Relaxed structures: Sr2IrPt3Al4

One point defect at a time was put into Sr2IrPt3Al4: Sr vacancy; Pt vacancy (4-fold site); Ir interstitial. The perfect cell has 30 atoms. Its lattice was held, and the atoms relaxed.

A neutral Sr vacancy in Sr2IrPt3Al4 (P-4m2), 30-atom cell, relaxed in r2SCAN:
29
Lattice="4.3286 -4.3286 0 -4.3286 -8.6572 0 0 0 -10.3491" pbc="T T T"
Pt -2.141 -10.794 -10.339
Ir -0.031 -8.668 -10.347
Ir -4.298 -8.647 -10.347
Pt -2.188 -6.521 -10.339
Pt 2.164 -6.493 -10.313
Ir 0 -4.329 -10.31
Al 2.1 -8.716 -9.079
Al 2.229 -4.269 -9.079
Al -2.164 -8.657 -9.031
Sr 0.001 -6.488 -7.844
Sr -0.001 -2.169 -7.844
Pt -2.164 -8.657 -6.511
Pt 2.143 -4.352 -6.516
Pt -2.143 -4.305 -6.516
Al -0.004 -12.929 -5.24
Al -2.105 -10.826 -5.239
Al 0.004 -8.714 -5.24
Al -2.223 -6.489 -5.239
Al 2.164 -6.493 -5.161
Al 0 -4.329 -5.163
Pt -0.026 -6.515 -3.859
Pt 0.026 -2.142 -3.859
Pt 0 -10.821 -3.83
Sr -2.164 -8.657 -2.53
Sr 2.164 -8.652 -2.494
Sr 2.164 -4.334 -2.494
Al 0 -10.821 -1.246
Al -0.015 -6.502 -1.222
Al 0.015 -2.155 -1.222

A neutral Sr vacancy in Sr2IrPt3Al4 (P-4m2), 30-atom cell, relaxed in PBEsol:
29
Lattice="4.2946 -4.2946 0 -4.2947 -8.5894 0 0 0 -10.3399" pbc="T T T"
Pt -2.124 -10.707 -10.336
Pt -2.171 -6.472 -10.336
Pt 2.147 -6.442 -10.302
Ir 0 -4.295 -10.298
Al 2.079 -8.652 -9.057
Al 2.216 -4.232 -9.057
Al -2.147 -8.589 -9.008
Sr 0.003 -6.434 -7.842
Sr -0.003 -2.155 -7.842
Pt -2.147 -8.589 -6.508
Pt -2.124 -4.269 -6.517
Pt 2.124 -4.321 -6.517
Al -0.005 -12.837 -5.231
Al -2.098 -10.742 -5.23
Al 0.005 -8.636 -5.231
Al -2.197 -6.436 -5.23
Al 2.147 -6.442 -5.152
Al 0 -4.295 -5.154
Pt 0 -10.737 -3.824
Pt -0.026 -6.464 -3.842
Pt 0.026 -2.125 -3.842
Sr -2.147 -8.589 -2.526
Sr 2.146 -8.584 -2.486
Sr 2.148 -4.3 -2.486
Al 0 -10.737 -1.271
Al -0.014 -6.448 -1.24
Al 0.014 -2.142 -1.24
Ir -4.261 -8.579 -0.005
Ir -0.034 -8.6 -0.005

A neutral Pt vacancy (4-fold site) in Sr2IrPt3Al4 (P-4m2), 30-atom cell, relaxed in r2SCAN:
{"group": "C222", "cell": {"a": 6.122, "b": 18.365, "c": 10.349}, "sites": [["Al", "2c", 0, 0.5, 0.5], ["Al", "2d", 0, 0, 0.5], ["Al", "4h", 0, 0.1645, 0.5], ["Al", "4h", 0, 0.3367, 0.5], ["Al", "4k", 0.25, 0.25, 0.1253], ["Al", "8l", 0.2338, 0.081, 0.8937], ["Ir", "2b", 0, 0.5, 0], ["Ir", "4g", 0, 0.171, 0], ["Pt", "4g", 0, 0.3337, 0], ["Pt", "4k", 0.25, 0.25, 0.3737], ["Pt", "8l", 0.2453, 0.0815, 0.6353], ["Sr", "4k", 0.25, 0.25, 0.755], ["Sr", "8l", 0.2413, 0.4169, 0.2393]]}

A neutral Pt vacancy (4-fold site) in Sr2IrPt3Al4 (P-4m2), 30-atom cell, relaxed in PBEsol:
{"group": "C222", "cell": {"a": 6.074, "b": 18.221, "c": 10.34}, "sites": [["Al", "2c", 0, 0.5, 0.5], ["Al", "2d", 0, 0, 0.5], ["Al", "4h", 0, 0.1643, 0.5], ["Al", "4h", 0, 0.337, 0.5], ["Al", "4k", 0.25, 0.25, 0.1277], ["Al", "8l", 0.2298, 0.0801, 0.8929], ["Ir", "2b", 0, 0.5, 0], ["Ir", "4g", 0, 0.1718, 0], ["Pt", "4g", 0, 0.3341, 0], ["Pt", "4k", 0.25, 0.25, 0.3735], ["Pt", "8l", 0.2448, 0.0813, 0.6368], ["Sr", "4k", 0.25, 0.25, 0.7552], ["Sr", "8l", 0.2392, 0.4167, 0.2393]]}
